Relaxed structures: AlTaO4

Biaxial strain was applied to AlTaO4 in the (001) plane. Positive strain is tensile. The atoms and the rest of the lattice relaxed, so that the only stress is the imposed one.

AlTaO4 (C2/m), -1% biaxial strain in the (001) plane, relaxed in PBEsol (VASP):
{"group": "C2/m", "cell": {"a": 12.044, "b": 3.747, "c": 6.493, "beta": 107.62}, "sites": [["Al", "4i", 0.2003, 0, 0.8201], ["O", "4i", 0.0581, 0, 0.8673], ["O", "4i", 0.1401, 0, 0.526], ["O", "4i", 0.1423, 0.5, 0.2024], ["O", "4i", 0.2365, 0.5, 0.857], ["Ta", "4i", 0.106, 0, 0.2341]]}

AlTaO4 (C2/m), -2% biaxial strain in the (001) plane, relaxed in PBEsol (VASP):
{"group": "C2/m", "cell": {"a": 11.923, "b": 3.71, "c": 6.529, "beta": 107.5}, "sites": [["Al", "4i", 0.1997, 0, 0.8195], ["O", "4i", 0.0586, 0, 0.8696], ["O", "4i", 0.1388, 0, 0.5264], ["O", "4i", 0.1427, 0.5, 0.2024], ["O", "4i", 0.2355, 0.5, 0.8559], ["Ta", "4i", 0.106, 0, 0.2365]]}

AlTaO4 (C2/m), -3% biaxial strain in the (001) plane, relaxed in PBEsol (VASP):
{"group": "C2/m", "cell": {"a": 11.801, "b": 3.672, "c": 6.571, "beta": 107.41}, "sites": [["Al", "4i", 0.1991, 0, 0.8187], ["O", "4i", 0.0589, 0, 0.8716], ["O", "4i", 0.1378, 0, 0.5269], ["O", "4i", 0.1429, 0.5, 0.2016], ["O", "4i", 0.2345, 0.5, 0.8547], ["Ta", "4i", 0.1061, 0, 0.2393]]}

AlTaO4 (C2/m), -3% biaxial strain in the (001) plane, other dimensions held, relaxed in PBEsol (VASP):
{"group": "C2/m", "cell": {"a": 11.801, "b": 3.672, "c": 6.441, "beta": 107.24}, "sites": [["Al", "4i", 0.2005, 0, 0.8211], ["O", "4i", 0.0596, 0, 0.8714], ["O", "4i", 0.1378, 0, 0.5291], ["O", "4i", 0.1423, 0.5, 0.2014], ["O", "4i", 0.2345, 0.5, 0.8547], ["Ta", "4i", 0.1053, 0, 0.2371]]}
